Hf2GeNbO8 (Amm2)

This crystal was derived from Hf2ZrTiO8 (Amm2; itself made from HfO2 by substitution) by replacing Ti by Nb, then replacing Zr by Ge.

How was it computed?
We optimised the atoms and lattice with plane-wave PBEsol in GPAW, keeping the symmetry. For comparison we relaxed it with the machine-learned potential PET-OMat-S.

Computing times, on virtual CPUs of a shared server
Method | k-points | One run
PBEsol (GPAW) | 9×5×5 | 2.4 min on 8 CPUs
revTPSS (VASP) | 9×5×5 | not given
PET-OMat-S | n/a | under 1 s on 1 CPU
One run is the wall time to compute the 12-atom cell from scratch, at fixed geometry with those k-points, plus any analysis of its bands, orbitals and charges, which differs between methods.

A machine-learned potential finds that this structure, once disturbed, distorts and gains at least 82 meV per atom. The density of states is a broadened average over interpolated bands, and can be 20% or more from the value at the Fermi level itself.

Where are the atoms?
data_Hf2GeNbO8
_symmetry_space_group_name_H-M 'Amm2'
_symmetry_Int_Tables_number 38
_cell_length_a 3.549
_cell_length_b 7.068
_cell_length_c 10.345
_cell_angle_alpha 90
_cell_angle_beta 90
_cell_angle_gamma 90
loop_
_atom_site_label
_atom_site_fract_x
_atom_site_fract_y
_atom_site_fract_z
O1 0 0 0.9158
O2 0.5 0.2882 0.3421
O3 0.5 0.2416 0.0908
O4 0 0 0.151
O5 0 0 0.4053
O6 0 0 0.654
Nb1 0.5 0 0.9989
Ge1 0.5 0 0.5065
Hf1 0 0.25 0.2513

What is known of its stability?
At 0 K, PET-OMat-S finds it unstable, with imaginary vibration at the zone centre (down to 77i cm⁻¹).

What does the calculation predict?
Property | PBEsol | PET-OMat-S
Formation energy (eV/atom) | −2.741 | n/a
Volume per atom (Å³) | 10.81 | 11.26
Density of states within 0.4 eV of E_F (states/eV per atom) | 0.12 | n/a

It has no band gap in PBEsol, and the states at the Fermi level are mainly O p and Ge s.